SnCoVO4 (Imma)

The starting structure is that of Co2SnO4 (Imma), with the Co on one of its sites replaced by V.

VASP relaxed the atoms and the lattice in PBE+U, with PBE PAW potentials (O, V_pv, Co, Sn_d), a 520 eV cutoff, Gaussian smearing of 0.05 eV, U = 3.25 eV on V d, U = 3.32 eV on Co d and 5×5×5 k-points along the computed cell's own vectors. r2SCAN was run once at that geometry, with no U, from the same starting spins. The spins are collinear and spin–orbit coupling is left out, so no moment has an orbital part. An atom's moment is the part within a sphere round it, so the atoms' moments needn't add up to the cell's. In a test, such moments on V to Ni lay typically 0.2 to 0.4 μB from measured ordered moments. In a test, a search of spin orders like the one below ended with antiparallel spins for three in four known antiferromagnets, and with parallel ones for seven in eight ferromagnets.

Computing times, on virtual CPUs of a shared Intel Xeon server
Method | k-points | Work | Runs | Total CPU time
PBE+U (VASP) | 5×5×5 | 1 cell of 14 atoms, relaxed | 31 | 21 h
r2SCAN (VASP) | 5×5×5 | 1 cell of 14 atoms, fixed geometry | 1 | 49 min
A total includes any relaxation, mostly from another method's geometry, and further runs for band edges, spin states, other properties or references, whose cells and meshes can differ.

In a metal, r2SCAN tends to overstate moments. The PBE+U formation energy is against the pure elements, each relaxed by the same method but with no U on V or Co. It includes the fitted corrections of Wang et al. (2021) that the Materials Project uses: −0.687 eV for each O, −1.700 eV for each V and −1.638 eV for each Co. In a test on known compounds, such values lay typically 0.05 eV per atom from measured enthalpies, and over 0.18 in one case of ten. It doesn't show whether the crystal is stable against other compounds.

Property | Method and value
Net spin moment of the 14-atom cell | PBE+U gives 0.13 μB, r2SCAN gives 0.11 μB
Formation energy | PBE+U gives −1.762 eV/atom
Volume | PBE+U gives 12.51 Å³ per atom

In PBE+U the state given has antiparallel spins that don't cancel, and no gap or one of under 0.1 eV. Its spins started with sizes of 3 μB on V and 4 μB on Co. The crystal was first relaxed from a start with parallel spins, and two other patterns of signs were then tried at that geometry. The lower lay 89 meV per atom of Co or V below the first state, so it was relaxed in its turn and is the one given. The first had parallel spins, with a net moment of 11.90 μB for this cell. An order that wasn't tried may lie lower. The relaxation kept the symmetry of the atoms and their starting spins. Any distortions of under 0.02 Å were then averaged out.

The crystal is orthorhombic, Imma (No. 74), with a = 6.010 Å, b = 6.261 Å, c = 9.307 Å. These and the sites are of the conventional cell, and the computed one has 14 atoms.

Element | Site | Position | Spin moment in PBE+U (μB) | Spin moment in r2SCAN (μB)
O | 8i | 0.2588, 1/4, 0.0131 | 0.02 | 0.02
O | 8h | 0, 0.0109, 0.2766 | 0.08 | 0.09
V | 4e | 0, 3/4, 0.1402 | −2.58 | −2.37
Co | 4c | 1/4, 1/4, 1/4 | 2.69 | 2.52
Sn | 4b | 0, 0, 1/2 | −0.04 | −0.06